Relaxed structures: La2AuGe

One point defect at a time was put into La2AuGe: La-on-Au antisite; Ar interstitial. The perfect cell has 32 atoms. Its lattice was held, and the atoms relaxed.

La2AuGe (P21/m), relaxed in r2SCAN:
{"group": "P2_1/m", "cell": {"a": 6.152, "b": 4.506, "c": 8.609, "beta": 110.72}, "sites": [["Au", "2e", 0.1311, 0.75, 0.792], ["Ge", "2e", 0.3796, 0.25, 0.7048], ["La", "2e", 0.1998, 0.75, 0.4255], ["La", "2e", 0.2946, 0.25, 0.0655]]}

La2AuGe (P21/m), relaxed in PBEsol:
{"group": "P2_1/m", "cell": {"a": 6.088, "b": 4.424, "c": 8.441, "beta": 110.54}, "sites": [["Au", "2e", 0.1425, 0.75, 0.7883], ["Ge", "2e", 0.3754, 0.25, 0.705], ["La", "2e", 0.2018, 0.75, 0.421], ["La", "2e", 0.2891, 0.25, 0.066]]}

A neutral La-on-Au antisite in La2AuGe (P21/m), 32-atom cell, relaxed in r2SCAN:
32
Lattice="0 -9.0123 0 3.091 -4.5061 8.0576 -9.2129 0 8.0358" pbc="T T T"
Au -1.371 -7.927 1.663
Au -1.371 -3.338 1.663
La -0.027 -5.633 3.318
La -0.04 -10.139 3.492
La -3.084 -8.043 4.539
La -3.084 -3.222 4.539
Ge -6.013 -7.964 5.686
Ge -6.013 -3.301 5.686
Ge 0.161 -7.871 5.753
Ge 0.161 -3.394 5.753
La -1.91 -5.633 5.943
Au -1.588 -10.139 6.434
La -4.607 -10.139 7.516
La 1.531 -5.633 7.5
La 1.495 -10.139 7.601
La -4.73 -5.633 7.554
La -7.558 -7.885 8.551
La -1.461 -7.943 8.648
La -7.558 -3.38 8.551
La -1.461 -3.323 8.648
Au -4.512 -7.934 9.796
Au -4.512 -3.332 9.796
Ge -0.095 -5.633 10.326
Ge -6.302 -10.139 10.418
Ge -6.259 -5.633 10.433
Ge -0.106 -10.139 10.526
La -3.093 -5.633 11.403
La -3.068 -10.139 11.571
La -6.048 -7.893 12.679
La -6.048 -3.372 12.679
Au -4.703 -10.139 14.432
Au -4.675 -5.633 14.403

A neutral La-on-Au antisite in La2AuGe (P21/m), 32-atom cell, relaxed in PBEsol:
32
Lattice="0 -8.8478 0 3.0864 -4.4239 7.9207 -9.0904 0 7.8575" pbc="T T T"
Au -1.432 -7.772 1.639
Au -1.432 -3.288 1.639
La 0.02 -5.53 3.23
La 0.002 -9.954 3.37
La -3.032 -7.91 4.46
La -3.032 -3.15 4.46
Ge -5.927 -7.789 5.566
Ge 0.143 -7.732 5.629
Ge -5.927 -3.27 5.566
Ge 0.143 -3.328 5.629
La -1.882 -5.53 5.888
Au -1.499 -9.954 6.278
La -4.532 -9.954 7.375
La 1.546 -9.954 7.436
La -4.637 -5.53 7.425
La 1.551 -5.53 7.352
La -7.494 -7.731 8.383
La -7.494 -3.329 8.383
La -1.443 -7.817 8.495
La -1.443 -3.243 8.495
Au -4.491 -7.78 9.627
Au -4.491 -3.28 9.627
Ge -0.057 -5.53 10.103
Ge -6.171 -9.954 10.21
Ge -6.128 -5.53 10.223
Ge -0.013 -9.954 10.332
La -2.995 -5.53 11.181
La -2.977 -9.954 11.297
La -5.96 -7.749 12.463
La -5.96 -3.311 12.463
Au -4.514 -9.954 14.118
Au -4.506 -5.53 14.113

A neutral Ar interstitial in La2AuGe (P21/m), 32-atom cell, relaxed in r2SCAN:
33
Lattice="0 -9.0123 0 3.091 -4.5061 8.0576 -9.2129 0 8.0358" pbc="T T T"
Au -1.527 -7.865 1.74
Au -1.527 -3.4 1.74
La -0.22 -5.633 3.282
La -0.015 -10.139 3.466
La -3.002 -7.863 4.655
La -3.002 -3.403 4.655
Ar 1.87 -5.633 5.129
Ge -5.986 -7.847 5.622
Ge -5.986 -3.419 5.622
Ge 0.061 -8.042 5.739
Ge 0.061 -3.223 5.739
Au -1.491 -5.633 6.348
Au -1.672 -10.139 6.401
La -4.658 -5.633 7.449
La -4.676 -10.139 7.483
La 1.526 -10.139 7.491
La 1.477 -5.633 7.874
La -7.636 -7.868 8.579
La -1.47 -7.86 8.553
La -7.636 -3.398 8.579
La -1.47 -3.405 8.553
Au -4.486 -7.885 9.662
Au -4.486 -3.38 9.662
Ge -6.28 -10.139 10.347
Ge -6.221 -5.633 10.256
Ge -0.158 -10.139 10.398
Ge -0.179 -5.633 10.527
La -3.07 -10.139 11.383
La -3.142 -5.633 11.46
La -5.925 -8.017 12.591
La -5.925 -3.249 12.591
Au -4.629 -10.139 14.42
Au -4.525 -5.633 14.483

A neutral Ar interstitial in La2AuGe (P21/m), 32-atom cell, relaxed in PBEsol:
33
Lattice="0 -8.8478 0 3.0864 -4.4239 7.9207 -9.0904 0 7.8575" pbc="T T T"
Au -1.588 -7.736 1.76
Au -1.588 -3.323 1.76
La -0.169 -5.53 3.177
La 0.017 -9.954 3.378
La -2.976 -7.705 4.625
La -2.976 -3.355 4.625
Ar 1.865 -5.53 5.016
Ge -5.939 -7.708 5.487
Ge -5.939 -3.352 5.487
Ge 0.093 -7.876 5.653
Ge 0.093 -3.184 5.653
Au -1.347 -5.53 6.217
Au -1.56 -9.954 6.283
La -4.576 -9.954 7.308
La -4.544 -5.53 7.275
La 1.568 -9.954 7.391
La 1.549 -5.53 7.727
La -7.581 -7.753 8.374
La -1.452 -7.708 8.429
La -1.452 -3.352 8.429
La -7.581 -3.307 8.374
Au -4.487 -7.749 9.47
Au -4.487 -3.31 9.47
Ge -6.126 -5.53 9.994
Ge -6.147 -9.954 10.1
Ge -0.105 -9.954 10.229
Ge -0.113 -5.53 10.38
La -2.974 -9.954 11.136
La -3.062 -5.53 11.186
La -5.847 -7.881 12.356
La -5.847 -3.178 12.356
Au -4.471 -9.954 14.134
Au -4.375 -5.53 14.11
